Relaxed structures: CdGeP2

In CdGeP2, one Ge atom in 10 was replaced by Cu or Au. All runs used one cell of 40 atoms, in which the atoms and the lattice relaxed.

Cu substituting for Ge in CdGeP2 (I-42d), 1 in 10, relaxed in r2SCAN:
{"group": "I-4", "cell": {"a": 12.815, "c": 10.868}, "sites": [["Cd", "2a", 0, 0, 0], ["Cd", "2d", 0, 0.5, 0.75], ["Cd", "8g", 0.0967, 0.8005, 0.2507], ["Cd", "8g", 0.0973, 0.295, 0.4951], ["Cu", "2b", 0, 0, 0.5], ["Ge", "2c", 0, 0.5, 0.25], ["Ge", "8g", 0.1006, 0.3009, 0.9988], ["Ge", "8g", 0.1022, 0.8012, 0.7516], ["P", "8g", 0.0376, 0.6429, 0.124], ["P", "8g", 0.0432, 0.1637, 0.875], ["P", "8g", 0.0562, 0.129, 0.3749], ["P", "8g", 0.0622, 0.6578, 0.6255], ["P", "8g", 0.239, 0.2462, 0.1228]]}

Cu substituting for Ge in CdGeP2 (I-42d), 1 in 10, relaxed in PBEsol:
{"group": "I-4", "cell": {"a": 12.711, "c": 10.863}, "sites": [["Cd", "2a", 0, 0, 0], ["Cd", "2d", 0, 0.5, 0.75], ["Cd", "8g", 0.0965, 0.8, 0.2511], ["Cd", "8g", 0.0972, 0.2951, 0.4946], ["Cu", "2b", 0, 0, 0.5], ["Ge", "2c", 0, 0.5, 0.25], ["Ge", "8g", 0.1008, 0.3007, 0.9985], ["Ge", "8g", 0.1025, 0.8017, 0.7511], ["P", "8g", 0.0388, 0.6438, 0.1239], ["P", "8g", 0.044, 0.1619, 0.8745], ["P", "8g", 0.0549, 0.1295, 0.3762], ["P", "8g", 0.0607, 0.6573, 0.6256], ["P", "8g", 0.2407, 0.2468, 0.1226]]}

Au substituting for Ge in CdGeP2 (I-42d), 1 in 10, relaxed in r2SCAN:
{"group": "I-4", "cell": {"a": 12.804, "c": 11.001}, "sites": [["Au", "2b", 0, 0, 0.5], ["Cd", "2a", 0, 0, 0], ["Cd", "2d", 0, 0.5, 0.75], ["Cd", "8g", 0.0964, 0.2923, 0.4952], ["Cd", "8g", 0.1005, 0.7991, 0.2431], ["Ge", "2c", 0, 0.5, 0.25], ["Ge", "8g", 0.101, 0.3032, 0.9993], ["Ge", "8g", 0.1027, 0.7991, 0.7566], ["P", "8g", 0.0382, 0.6406, 0.1221], ["P", "8g", 0.0428, 0.1654, 0.8784], ["P", "8g", 0.0556, 0.1341, 0.3624], ["P", "8g", 0.0613, 0.6588, 0.6266], ["P", "8g", 0.2401, 0.248, 0.1214]]}

Au substituting for Ge in CdGeP2 (I-42d), 1 in 10, relaxed in PBEsol:
{"group": "I-4", "cell": {"a": 12.732, "c": 10.95}, "sites": [["Au", "2b", 0, 0, 0.5], ["Cd", "2a", 0, 0, 0], ["Cd", "2d", 0, 0.5, 0.75], ["Cd", "8g", 0.0966, 0.2952, 0.4948], ["Cd", "8g", 0.0999, 0.7991, 0.2455], ["Ge", "2c", 0, 0.5, 0.25], ["Ge", "8g", 0.1014, 0.3019, 0.9987], ["Ge", "8g", 0.1032, 0.7994, 0.7549], ["P", "8g", 0.0383, 0.6424, 0.1228], ["P", "8g", 0.0434, 0.1631, 0.8768], ["P", "8g", 0.0557, 0.1363, 0.3663], ["P", "8g", 0.0604, 0.6576, 0.6263], ["P", "8g", 0.242, 0.248, 0.1212]]}
